Relaxed structures: SnGe4

One point defect at a time was put into SnGe4: Ge vacancy (site 3 of 4); Ge vacancy (site 4 of 4). The perfect cell has 30 atoms. Its lattice was held, and the atoms relaxed.

SnGe4 (C2/m), relaxed in r2SCAN:
{"group": "C2/m", "cell": {"a": 7.148, "b": 4.127, "c": 17.298, "beta": 97.92}, "sites": [["Ge", "4i", 0.0241, 0.5, 0.5722], ["Ge", "4i", 0.0794, 0, 0.238], ["Ge", "4i", 0.1274, 0, 0.3823], ["Ge", "4i", 0.2308, 0.5, 0.1926], ["Sn", "4i", 0.1795, 0.5, 0.0382]]}

SnGe4 (C2/m), relaxed in r2SCAN+rVV10:
{"group": "C2/m", "cell": {"a": 7.117, "b": 4.109, "c": 17.23, "beta": 97.91}, "sites": [["Ge", "4i", 0.0241, 0.5, 0.5722], ["Ge", "4i", 0.0794, 0, 0.2381], ["Ge", "4i", 0.1274, 0, 0.3823], ["Ge", "4i", 0.2309, 0.5, 0.1927], ["Sn", "4i", 0.1795, 0.5, 0.0385]]}

A neutral Ge vacancy (site 3 of 4) in SnGe4 (C2/m), 30-atom cell, relaxed in r2SCAN:
29
Lattice="-6.1904 -3.5741 0 6.1904 -3.5741 0 2.0635 1.1914 17.1329" pbc="T T T"
Sn -4.084 -2.358 0.752
Sn 0.004 -2.399 0.77
Sn 4.115 -2.371 0.77
Ge -4.328 -2.499 3.424
Ge 4.342 -2.493 3.453
Ge 0.012 -2.142 3.453
Ge -2.059 -3.564 3.922
Ge 2.075 -3.576 3.922
Ge -0.022 -0.013 6.162
Ge -2.076 -3.579 6.396
Ge 2.053 -3.583 6.396
Ge -0.012 -4.799 7.131
Ge -2.055 -1.186 7.142
Ge 2.028 -1.185 7.131
Ge -0.004 -4.793 9.632
Ge -2.048 -1.182 9.639
Ge 2.037 -1.181 9.632
Ge -4.122 -2.38 10.442
Ge -0.004 -2.395 10.443
Ge 4.114 -2.38 10.443
Ge -4.12 -2.378 12.941
Ge 0 -2.39 12.941
Ge 4.12 -2.379 12.941
Ge -0.001 -0.001 13.741
Ge -2.059 -3.576 13.762
Ge 2.064 -3.57 13.762
Sn 2.07 -3.619 16.439
Sn -2.099 -3.547 16.439
Sn 0.058 0.034 16.417

A neutral Ge vacancy (site 3 of 4) in SnGe4 (C2/m), 30-atom cell, relaxed in PBEsol (doubtful: it relaxed to a cell whose proportions differ from the given one's by over 8%):
29
Lattice="-6.1777 -3.5667 0 6.1777 -3.5667 0 2.0592 1.1889 17.1213" pbc="T T T"
Sn 0 -2.428 0.819
Sn 4.075 -2.353 0.819
Sn -4.053 -2.34 0.814
Ge -4.405 -2.543 3.496
Ge 4.409 -2.54 3.51
Ge 0.005 -2.046 3.51
Ge -2.057 -3.561 3.9
Ge 2.065 -3.568 3.9
Ge -0.011 -0.006 6.047
Ge -2.066 -3.569 6.379
Ge 2.053 -3.572 6.379
Ge -0.007 -4.801 7.105
Ge -2.029 -1.172 7.11
Ge 2.016 -1.172 7.105
Ge -0.002 -4.784 9.609
Ge -2.038 -1.177 9.614
Ge 2.034 -1.177 9.609
Ge -4.109 -2.373 10.42
Ge -0.001 -2.392 10.423
Ge 4.106 -2.372 10.423
Ge -4.11 -2.373 12.924
Ge 0 -2.387 12.928
Ge 4.111 -2.373 12.928
Ge -0.002 -0.001 13.727
Ge -2.056 -3.568 13.752
Ge 2.06 -3.563 13.752
Sn 2.064 -3.652 16.43
Sn -2.131 -3.52 16.43
Sn 0.082 0.047 16.409

A neutral Ge vacancy (site 3 of 4) in SnGe4 (C2/m), 30-atom cell, relaxed in r2SCAN+rVV10:
29
Lattice="-6.1635 -3.5585 0 6.1635 -3.5585 0 2.0545 1.1862 17.0661" pbc="T T T"
Sn 0.004 -2.391 0.785
Sn 4.094 -2.359 0.785
Sn -4.06 -2.344 0.767
Ge -4.332 -2.501 3.431
Ge 4.347 -2.496 3.461
Ge 0.012 -2.104 3.461
Ge 2.066 -3.559 3.906
Ge -2.05 -3.548 3.906
Ge -0.023 -0.013 6.088
Ge -2.068 -3.563 6.373
Ge 2.044 -3.567 6.373
Ge -0.012 -4.786 7.094
Ge -2.039 -1.177 7.106
Ge 2.012 -1.176 7.094
Ge -0.005 -4.775 9.588
Ge -2.037 -1.176 9.595
Ge 2.026 -1.175 9.588
Ge -4.103 -2.369 10.396
Ge -0.004 -2.387 10.396
Ge 4.094 -2.368 10.396
Ge -4.101 -2.368 12.888
Ge 0 -2.381 12.887
Ge 4.101 -2.368 12.887
Ge -2.051 -3.561 13.709
Ge 2.054 -3.554 13.709
Ge -0.003 -0.001 13.684
Sn 2.062 -3.607 16.376
Sn -2.093 -3.528 16.376
Sn 0.064 0.037 16.352

A neutral Ge vacancy (site 4 of 4) in SnGe4 (C2/m), 30-atom cell, relaxed in r2SCAN:
29
Lattice="-6.1904 -3.5741 0 6.1904 -3.5741 0 2.0635 1.1914 17.1329" pbc="T T T"
Sn -4.121 -2.389 0.736
Sn -0.002 -2.375 0.736
Sn 4.13 -2.381 0.713
Ge -4.118 -2.383 3.423
Ge 0.004 -2.375 3.423
Ge 4.128 -2.382 3.407
Ge 2.047 -3.584 4.249
Ge -2.032 -3.59 4.255
Ge 6.192 -3.539 4.255
Ge -1.907 -3.662 6.765
Ge 1.912 -3.661 6.753
Ge 6.192 -3.394 6.765
Ge 4.128 -4.763 7.288
Ge 2.066 -1.192 7.288
Ge -0.012 -4.772 9.351
Ge 4.12 -4.768 9.752
Ge 2.058 -1.196 9.752
Ge 2.014 -5.935 10.442
Ge -0.006 -2.436 10.442
Ge 4.162 -2.362 10.447
Ge 2.035 -5.941 12.942
Ge -0.001 -2.416 12.942
Ge 4.151 -2.369 12.946
Ge -2.077 -3.568 13.757
Ge 2.074 -3.568 13.761
Ge -0.001 -0.015 13.757
Sn -2.072 -3.573 16.437
Sn 2.08 -3.565 16.443
Sn -0.003 -0.008 16.437

A neutral Ge vacancy (site 4 of 4) in SnGe4 (C2/m), 30-atom cell, relaxed in PBEsol (doubtful: it relaxed to a cell whose proportions differ from the given one's by over 8%):
29
Lattice="-6.1777 -3.5667 0 6.1777 -3.5667 0 2.0592 1.1889 17.1213" pbc="T T T"
Sn 4.107 -2.385 0.736
Sn -4.105 -2.383 0.768
Sn 0.003 -2.363 0.768
Ge 4.112 -2.381 3.441
Ge -4.107 -2.382 3.462
Ge 0.002 -2.366 3.462
Ge -2.026 -3.587 4.295
Ge 2.036 -3.58 4.293
Ge 6.177 -3.527 4.295
Ge -1.849 -3.69 6.815
Ge 1.851 -3.687 6.81
Ge 6.176 -3.322 6.815
Ge -2.058 -1.189 7.276
Ge 2.06 -1.188 7.276
Ge -0.006 -4.759 9.166
Ge -2.062 -1.191 9.743
Ge 2.056 -1.19 9.743
Ge 1.989 -5.906 10.397
Ge -0.002 -2.457 10.397
Ge 4.181 -2.342 10.398
Ge 2.025 -5.922 12.905
Ge 0.002 -2.418 12.905
Ge 4.147 -2.362 12.906
Ge -2.078 -3.557 13.72
Ge 2.076 -3.557 13.739
Ge -0.001 -0.021 13.72
Sn -2.072 -3.558 16.406
Sn 2.073 -3.558 16.432
Sn 0.001 -0.016 16.406

A neutral Ge vacancy (site 4 of 4) in SnGe4 (C2/m), 30-atom cell, relaxed in r2SCAN+rVV10:
29
Lattice="-6.1635 -3.5585 0 6.1635 -3.5585 0 2.0545 1.1862 17.0661" pbc="T T T"
Sn -4.1 -2.374 0.745
Sn 0.003 -2.364 0.745
Sn 4.103 -2.376 0.718
Ge -4.097 -2.374 3.422
Ge 0.005 -2.361 3.422
Ge 4.106 -2.374 3.405
Ge 2.034 -3.57 4.248
Ge -2.02 -3.577 4.252
Ge 6.165 -3.519 4.252
Ge 1.883 -3.657 6.749
Ge -1.879 -3.659 6.759
Ge 6.165 -3.356 6.759
Ge 4.11 -4.743 7.259
Ge 2.057 -1.186 7.259
Ge -0.01 -4.751 9.248
Ge -2.06 -1.189 9.715
Ge 2.049 -1.189 9.715
Ge 1.998 -5.904 10.387
Ge -0.005 -2.435 10.387
Ge 4.153 -2.347 10.392
Ge 2.022 -5.912 12.881
Ge 0 -2.41 12.881
Ge 4.135 -2.357 12.884
Ge -2.071 -3.551 13.695
Ge 2.068 -3.551 13.704
Ge -0.002 -0.018 13.695
Sn -2.064 -3.551 16.365
Sn 2.066 -3.552 16.38
Sn 0.002 -0.012 16.365
